Relaxed structures: PtSn

In PtSn, every Sn atom was replaced by Sb, Pb or Bi. Each began in the structure of PtSn, and the atoms and the lattice relaxed within its symmetry.

PtSn (P63/mmc), relaxed in WC (Quantum ESPRESSO):
{"group": "P6_3/mmc", "cell": {"a": 4.14, "c": 5.455}, "sites": [["Pt", "2a", 0, 0, 0], ["Sn", "2c", "1/3", "2/3", 0.25]]}

PtSn (P63/mmc), relaxed in PBE (CP2K):
{"group": "P6_3/mmc", "cell": {"a": 4.214, "c": 5.522}, "sites": [["Pt", "2a", 0, 0, 0], ["Sn", "2c", "1/3", "2/3", 0.25]]}

PtSb (P63/mmc), relaxed in PBEsol (VASP):
{"group": "P6_3/mmc", "cell": {"a": 4.166, "c": 5.47}, "sites": [["Pt", "2a", 0, 0, 0], ["Sb", "2c", "1/3", "2/3", 0.25]]}

PtSb (P63/mmc), relaxed in PBE (CP2K):
{"group": "P6_3/mmc", "cell": {"a": 4.257, "c": 5.552}, "sites": [["Pt", "2a", 0, 0, 0], ["Sb", "2c", "1/3", "2/3", 0.25]]}

PtPb (P63/mmc), relaxed in r2SCAN (VASP):
{"group": "P6_3/mmc", "cell": {"a": 4.318, "c": 5.513}, "sites": [["Pb", "2c", "1/3", "2/3", 0.25], ["Pt", "2a", 0, 0, 0]]}

PtPb (P63/mmc), relaxed in PBE (CP2K):
{"group": "P6_3/mmc", "cell": {"a": 4.418, "c": 5.557}, "sites": [["Pb", "2c", "1/3", "2/3", 0.25], ["Pt", "2a", 0, 0, 0]]}

PtBi (P63/mmc), relaxed in PBEsol (VASP):
{"group": "P6_3/mmc", "cell": {"a": 4.364, "c": 5.487}, "sites": [["Bi", "2c", "1/3", "2/3", 0.25], ["Pt", "2a", 0, 0, 0]]}

PtBi (P63/mmc), relaxed in WC (Quantum ESPRESSO):
{"group": "P6_3/mmc", "cell": {"a": 4.379, "c": 5.5}, "sites": [["Bi", "2c", "1/3", "2/3", 0.25], ["Pt", "2a", 0, 0, 0]]}

PtBi (P63/mmc), relaxed in PBE (CP2K):
{"group": "P6_3/mmc", "cell": {"a": 4.452, "c": 5.571}, "sites": [["Bi", "2c", "1/3", "2/3", 0.25], ["Pt", "2a", 0, 0, 0]]}

PtBi (P63/mmc), held on the lattice of PtSn, relaxed in PBEsol (VASP):
{"group": "P6_3/mmc", "cell": {"a": 4.125, "c": 5.441}, "sites": [["Bi", "2c", "1/3", "2/3", 0.25], ["Pt", "2a", 0, 0, 0]]}

PtBi (P63/mmc), held on the lattice of PtSn, relaxed in r2SCAN (VASP):
{"group": "P6_3/mmc", "cell": {"a": 4.13, "c": 5.477}, "sites": [["Bi", "2c", "1/3", "2/3", 0.25], ["Pt", "2a", 0, 0, 0]]}

PtBi (P63/mmc), held on the lattice of PtSn, relaxed in PBE (CP2K):
{"group": "P6_3/mmc", "cell": {"a": 4.214, "c": 5.522}, "sites": [["Bi", "2c", "1/3", "2/3", 0.25], ["Pt", "2a", 0, 0, 0]]}
